Relaxed structures: BN

The crystal structure of BN was changed from P63/mmc to P-6m2, NiAs type or zinc blende. The composition was held, and the atoms and the lattice relaxed within each structure's symmetry.

BN (P63/mmc), started as NiAs type, unstable to distortion according to a learned potential, relaxed in r2SCAN+rVV10 (VASP):
{"group": "P6_3/mmc", "cell": {"a": 2.49, "c": 4.0}, "sites": [["B", "2a", 0, 0, 0], ["N", "2c", "1/3", "2/3", 0.25]]}
